Pb2Zn3SeTe4 (I4mm)

The starting structure is that of ZnTe (Fm-3m), with 2/5 of the Zn replaced by Pb and 1/5 of the Te replaced by Se in one ordered arrangement.

We optimised the atoms and lattice with plane-wave r2SCAN in VASP, keeping the symmetry. We then ran the hybrid HSE06 (VASP) on the result. For comparison we relaxed it with PBEsol (VASP) and the machine-learned potential MACE-MPA-0.

Computing times, on virtual CPUs of a shared Intel Xeon server
Method | k-points | One run
r2SCAN (VASP) | 8×8×8 | 4.2 min on 16 CPUs
PBEsol (VASP) | 8×8×8 | 3.9 min on 2 CPUs
HSE06 (VASP) | 8×8×8 | 3.2 h on 16 CPUs
MACE-MPA-0 | n/a | under 1 s on 1 CPU
One run is the wall time to compute the 10-atom cell from scratch, at fixed geometry with those k-points, plus any analysis of its bands, orbitals and charges, which differs between methods. HSE06 (VASP) takes its exact exchange from every second k-point along each axis.

A machine-learned potential finds that this structure, once disturbed, distorts and gains at least 155 meV per atom. HSE06 tends to make a metal's bands too wide and its moments too large, so a GGA is often nearer to measurement. The density of states is a broadened average over interpolated bands, and can be 20% or more from the value at the Fermi level itself.

The crystal is tetragonal (I4mm). Its primitive cell in POSCAR format:
Pb2Zn3SeTe4
1.0
0 -4.352 0
-4.352 0 0
2.176 -2.176 -14.8881
Zn Se Te Pb
3 1 4 2
Direct
0.3904 0.6096 0.2191
0.8038 0.1962 0.3924
0.5877 0.4123 0.8247
0.3083 0.6917 0.3834
0.8921 0.1079 0.2157
0.7148 0.2852 0.5704
0.1022 0.8978 0.7957
0.4929 0.5071 0.0142
0.998 0.002 0.0041
0.2099 0.7901 0.5803

At 0 K, MACE-MPA-0 finds it unstable, with imaginary vibration at the zone centre (down to 123i cm⁻¹).

Property | Method and value
Formation energy (eV/atom) | r2SCAN gives −0.267, PBEsol gives −0.162, MACE-MPA-0 gives −0.221
Volume per atom (Å³) | r2SCAN gives 28.20, PBEsol gives 26.83, MACE-MPA-0 gives 29.39
Density of states at E_F (states/eV per atom) | r2SCAN gives 0.27, HSE06 gives 0.20, PBEsol gives 0.29

It has no band gap in r2SCAN. It has none in HSE06 either.